Relaxed structures: Sn4S5

Biaxial strain was applied to Sn4S5 in the (110) plane. Positive strain is tensile. The atoms and the rest of the lattice relaxed, so that the only stress is the imposed one.

Sn4S5 (I4/m), relaxed in vdW-DF3-opt2 (Quantum ESPRESSO):
{"group": "I4/m", "cell": {"a": 8.863, "c": 5.607}, "sites": [["S", "2a", 0, 0, 0], ["S", "8h", 0.0989, 0.692, 0.5], ["Sn", "8h", 0.0943, 0.7069, 0]]}

Sn4S5 (I4/m), relaxed in optB88-vdW (VASP):
{"group": "I4/m", "cell": {"a": 8.928, "c": 5.647}, "sites": [["S", "2a", 0, 0, 0], ["S", "8h", 0.0991, 0.6912, 0.5], ["Sn", "8h", 0.094, 0.707, 0]]}

Sn4S5 (I4/m), relaxed in r2SCAN+D3(BJ) (our DFT code):
{"group": "I4/m", "cell": {"a": 8.821, "c": 5.556}, "sites": [["S", "2a", 0, 0, 0], ["S", "8h", 0.0995, 0.3095, 0.5], ["Sn", "8h", 0.094, 0.2926, 0]]}

Sn4S5 (I4/m), relaxed in HSE06 (our DFT code):
{"group": "I4/m", "cell": {"a": 8.877, "c": 5.58}, "sites": [["S", "2a", 0, 0, 0], ["S", "8h", 0.0992, 0.3133, 0.5], ["Sn", "8h", 0.0929, 0.2927, 0]]}

Sn4S5 (I4/m), relaxed in HSEsol (our DFT code):
{"group": "I4/m", "cell": {"a": 8.775, "c": 5.521}, "sites": [["S", "2a", 0, 0, 0], ["S", "8h", 0.0993, 0.6888, 0.5], ["Sn", "8h", 0.0938, 0.7072, 0]]}

Sn4S5 (I4/m), relaxed in LDA (SIESTA):
{"group": "I4/m", "cell": {"a": 8.781, "c": 5.553}, "sites": [["S", "2a", 0, 0, 0], ["S", "8h", 0.0998, 0.6919, 0.5], ["Sn", "8h", 0.0951, 0.7072, 0]]}

Sn4S5 (I4/m), -1.2% biaxial strain in the (110) plane, relaxed in r2SCAN (our DFT code):
{"group": "C2/m", "cell": {"a": 12.415, "b": 5.52, "c": 8.843, "beta": 134.16}, "sites": [["S", "2a", 0, 0, 0], ["S", "4i", 0.102, 0.5, 0.4136], ["S", "4i", 0.1893, 0, 0.788], ["Sn", "4i", 0.0926, 0, 0.3835], ["Sn", "4i", 0.2076, 0.5, 0.8023]]}

Sn4S5 (I4/m), -1.2% biaxial strain in the (110) plane, relaxed in PBEsol (our DFT code):
{"group": "C2/m", "cell": {"a": 12.288, "b": 5.483, "c": 8.751, "beta": 134.11}, "sites": [["S", "2a", 0, 0, 0], ["S", "4i", 0.1016, 0.5, 0.4115], ["S", "4i", 0.1913, 0, 0.7894], ["Sn", "4i", 0.0938, 0, 0.3853], ["Sn", "4i", 0.207, 0.5, 0.8032]]}

Sn4S5 (I4/m), -1.2% biaxial strain in the (110) plane, relaxed in r2SCAN+D3(BJ) (our DFT code):
{"group": "C2/m", "cell": {"a": 12.325, "b": 5.489, "c": 8.779, "beta": 134.15}, "sites": [["S", "2a", 0, 0, 0], ["S", "4i", 0.1014, 0.5, 0.4109], ["S", "4i", 0.1916, 0, 0.7898], ["Sn", "4i", 0.093, 0, 0.3841], ["Sn", "4i", 0.2074, 0.5, 0.8026]]}

Sn4S5 (I4/m), -1.2% biaxial strain in the (110) plane, relaxed in HSE06 (our DFT code):
{"group": "C2/m", "cell": {"a": 12.402, "b": 5.515, "c": 8.834, "beta": 134.12}, "sites": [["S", "2a", 0, 0, 0], ["S", "4i", 0.1017, 0.5, 0.4146], ["S", "4i", 0.1877, 0, 0.7857], ["Sn", "4i", 0.092, 0, 0.383], ["Sn", "4i", 0.2072, 0.5, 0.8013]]}

Sn4S5 (I4/m), -1.2% biaxial strain in the (110) plane, relaxed in LDA (SIESTA):
{"group": "C2/m", "cell": {"a": 12.272, "b": 5.486, "c": 8.739, "beta": 134.11}, "sites": [["S", "2a", 0, 0, 0], ["S", "4i", 0.1019, 0.5, 0.4103], ["S", "4i", 0.1931, 0, 0.7915], ["Sn", "4i", 0.0936, 0, 0.385], ["Sn", "4i", 0.207, 0.5, 0.8034]]}

Sn4S5 (I4/m), +1.2% biaxial strain in the (110) plane, relaxed in r2SCAN (our DFT code):
{"group": "C2/m", "cell": {"a": 12.44, "b": 5.654, "c": 8.856, "beta": 134.11}, "sites": [["S", "2a", 0, 0, 0], ["S", "4i", 0.1015, 0.5, 0.4143], ["S", "4i", 0.187, 0, 0.7831], ["Sn", "4i", 0.0925, 0, 0.3851], ["Sn", "4i", 0.2061, 0.5, 0.8002]]}

Sn4S5 (I4/m), +1.2% biaxial strain in the (110) plane, relaxed in PBEsol (our DFT code):
{"group": "C2/m", "cell": {"a": 12.308, "b": 5.616, "c": 8.761, "beta": 134.09}, "sites": [["S", "2a", 0, 0, 0], ["S", "4i", 0.101, 0.5, 0.4119], ["S", "4i", 0.1894, 0, 0.7862], ["Sn", "4i", 0.0941, 0, 0.3871], ["Sn", "4i", 0.2058, 0.5, 0.8019]]}

Sn4S5 (I4/m), +1.2% biaxial strain in the (110) plane, relaxed in r2SCAN+D3(BJ) (our DFT code):
{"group": "C2/m", "cell": {"a": 12.351, "b": 5.622, "c": 8.792, "beta": 134.11}, "sites": [["S", "2a", 0, 0, 0], ["S", "4i", 0.101, 0.5, 0.4116], ["S", "4i", 0.1895, 0, 0.7859], ["Sn", "4i", 0.0931, 0, 0.3857], ["Sn", "4i", 0.206, 0.5, 0.801]]}

Sn4S5 (I4/m), +1.2% biaxial strain in the (110) plane, relaxed in HSE06 (our DFT code):
{"group": "C2/m", "cell": {"a": 12.424, "b": 5.649, "c": 8.839, "beta": 134.07}, "sites": [["S", "2a", 0, 0, 0], ["S", "4i", 0.102, 0.5, 0.4157], ["S", "4i", 0.1851, 0, 0.7792], ["Sn", "4i", 0.0919, 0, 0.3849], ["Sn", "4i", 0.2055, 0.5, 0.799]]}

Sn4S5 (I4/m), +1.2% biaxial strain in the (110) plane, relaxed in LDA (SIESTA):
{"group": "C2/m", "cell": {"a": 12.284, "b": 5.619, "c": 8.747, "beta": 134.07}, "sites": [["S", "2a", 0, 0, 0], ["S", "4i", 0.1012, 0.5, 0.4104], ["S", "4i", 0.1914, 0, 0.7887], ["Sn", "4i", 0.0941, 0, 0.3866], ["Sn", "4i", 0.2056, 0.5, 0.8023]]}

Sn4S5 (I4/m), +2.4% biaxial strain in the (110) plane, relaxed in r2SCAN (our DFT code):
{"group": "C2/m", "cell": {"a": 12.329, "b": 5.721, "c": 8.802, "beta": 133.05}, "sites": [["S", "2a", 0, 0, 0], ["S", "4i", 0.1117, 0.5, 0.4252], ["S", "4i", 0.1836, 0, 0.7648], ["Sn", "4i", 0.0912, 0, 0.3845], ["Sn", "4i", 0.2048, 0.5, 0.7997]]}

Sn4S5 (I4/m), +2.4% biaxial strain in the (110) plane, relaxed in PBEsol (our DFT code):
{"group": "C2/m", "cell": {"a": 12.181, "b": 5.683, "c": 8.727, "beta": 133.15}, "sites": [["S", "2a", 0, 0, 0], ["S", "4i", 0.1031, 0.5, 0.4146], ["S", "4i", 0.1885, 0, 0.7819], ["Sn", "4i", 0.0933, 0, 0.3861], ["Sn", "4i", 0.2042, 0.5, 0.8015]]}

Sn4S5 (I4/m), +2.4% biaxial strain in the (110) plane, relaxed in vdW-DF3-opt2 (Quantum ESPRESSO):
{"group": "C2/m", "cell": {"a": 12.286, "b": 5.742, "c": 8.804, "beta": 133.21}, "sites": [["S", "2a", 0, 0, 0], ["S", "4i", 0.1028, 0.5, 0.4129], ["S", "4i", 0.1901, 0, 0.7825], ["Sn", "4i", 0.0926, 0, 0.3855], ["Sn", "4i", 0.2039, 0.5, 0.8006]]}

Sn4S5 (I4/m), +2.4% biaxial strain in the (110) plane, relaxed in optB88-vdW (VASP):
{"group": "C2/m", "cell": {"a": 12.384, "b": 5.783, "c": 8.875, "beta": 133.25}, "sites": [["S", "2a", 0, 0, 0], ["S", "4i", 0.1036, 0.5, 0.4147], ["S", "4i", 0.1889, 0, 0.7803], ["Sn", "4i", 0.0922, 0, 0.3849], ["Sn", "4i", 0.2039, 0.5, 0.8002]]}

Sn4S5 (I4/m), +2.4% biaxial strain in the (110) plane, relaxed in r2SCAN+D3(BJ) (our DFT code):
{"group": "C2/m", "cell": {"a": 12.231, "b": 5.689, "c": 8.76, "beta": 133.19}, "sites": [["S", "2a", 0, 0, 0], ["S", "4i", 0.1048, 0.5, 0.4161], ["S", "4i", 0.1876, 0, 0.7779], ["Sn", "4i", 0.0923, 0, 0.3852], ["Sn", "4i", 0.2045, 0.5, 0.8003]]}

Sn4S5 (I4/m), +2.4% biaxial strain in the (110) plane, relaxed in HSE06 (our DFT code) (doubtful: the cells may differ in a second way, such as a distortion that only some of them made, so their differences needn't come from the stated change):
{"group": "C2/m", "cell": {"a": 12.446, "b": 5.716, "c": 8.79, "beta": 133.04}, "sites": [["S", "2a", 0, 0, 0], ["S", "4i", 0.1231, 0.5, 0.4412], ["S", "4i", 0.1802, 0, 0.7415], ["Sn", "4i", 0.0867, 0, 0.378], ["Sn", "4i", 0.2073, 0.5, 0.802]]}

Sn4S5 (I4/m), +2.4% biaxial strain in the (110) plane, relaxed in HSEsol (our DFT code) (doubtful: the cells may differ in a second way, such as a distortion that only some of them made, so their differences needn't come from the stated change):
{"group": "C2/m", "cell": {"a": 12.288, "b": 5.654, "c": 8.707, "beta": 133.15}, "sites": [["S", "2a", 0, 0, 0], ["S", "4i", 0.1212, 0.5, 0.4396], ["S", "4i", 0.1823, 0, 0.7446], ["Sn", "4i", 0.087, 0, 0.3783], ["Sn", "4i", 0.2065, 0.5, 0.8037]]}

Sn4S5 (I4/m), +2.4% biaxial strain in the (110) plane, relaxed in LDA (SIESTA):
{"group": "C2/m", "cell": {"a": 12.165, "b": 5.686, "c": 8.717, "beta": 133.16}, "sites": [["S", "2a", 0, 0, 0], ["S", "4i", 0.1031, 0.5, 0.4134], ["S", "4i", 0.1906, 0, 0.7852], ["Sn", "4i", 0.0935, 0, 0.386], ["Sn", "4i", 0.2044, 0.5, 0.8026]]}

Sn4S5 (I4/m), +2.4% biaxial strain in the (110) plane, other dimensions held, relaxed in r2SCAN (our DFT code):
{"group": "C2/m", "cell": {"a": 12.566, "b": 5.721, "c": 8.993, "beta": 134.32}, "sites": [["S", "2a", 0, 0, 0], ["S", "4i", 0.0816, 0.5, 0.7645], ["S", "4i", 0.1842, 0, 0.5722], ["Sn", "4i", 0.0907, 0, 0.7984], ["Sn", "4i", 0.205, 0.5, 0.6141]]}

Sn4S5 (I4/m), +2.4% biaxial strain in the (110) plane, other dimensions held, relaxed in PBEsol (our DFT code):
{"group": "C2/m", "cell": {"a": 12.437, "b": 5.683, "c": 8.9, "beta": 134.32}, "sites": [["S", "2a", 0, 0, 0], ["S", "4i", 0.1016, 0.5, 0.4168], ["S", "4i", 0.1867, 0, 0.7836], ["Sn", "4i", 0.0935, 0, 0.3866], ["Sn", "4i", 0.2059, 0.5, 0.8013]]}

Sn4S5 (I4/m), +2.4% biaxial strain in the (110) plane, other dimensions held, relaxed in r2SCAN+D3(BJ) (our DFT code):
{"group": "C2/m", "cell": {"a": 12.475, "b": 5.689, "c": 8.928, "beta": 134.32}, "sites": [["S", "2a", 0, 0, 0], ["S", "4i", 0.1024, 0.5, 0.4169], ["S", "4i", 0.1866, 0, 0.7811], ["Sn", "4i", 0.092, 0, 0.3852], ["Sn", "4i", 0.2061, 0.5, 0.7995]]}

Sn4S5 (I4/m), +2.4% biaxial strain in the (110) plane, other dimensions held, relaxed in HSE06 (our DFT code) (doubtful: the cells may differ in a second way, such as a distortion that only some of them made, so their differences needn't come from the stated change):
{"group": "C2/m", "cell": {"a": 12.553, "b": 5.716, "c": 8.983, "beta": 134.32}, "sites": [["S", "2a", 0, 0, 0], ["S", "4i", 0.0598, 0.5, 0.7413], ["S", "4i", 0.1803, 0, 0.5565], ["Sn", "4i", 0.0913, 0, 0.8012], ["Sn", "4i", 0.2071, 0.5, 0.6215]]}

Sn4S5 (I4/m), +2.4% biaxial strain in the (110) plane, other dimensions held, relaxed in LDA (SIESTA):
{"group": "C2/m", "cell": {"a": 12.42, "b": 5.686, "c": 8.889, "beta": 134.32}, "sites": [["S", "2a", 0, 0, 0], ["S", "4i", 0.1021, 0.5, 0.416], ["S", "4i", 0.1885, 0, 0.7863], ["Sn", "4i", 0.0941, 0, 0.3867], ["Sn", "4i", 0.2062, 0.5, 0.8029]]}
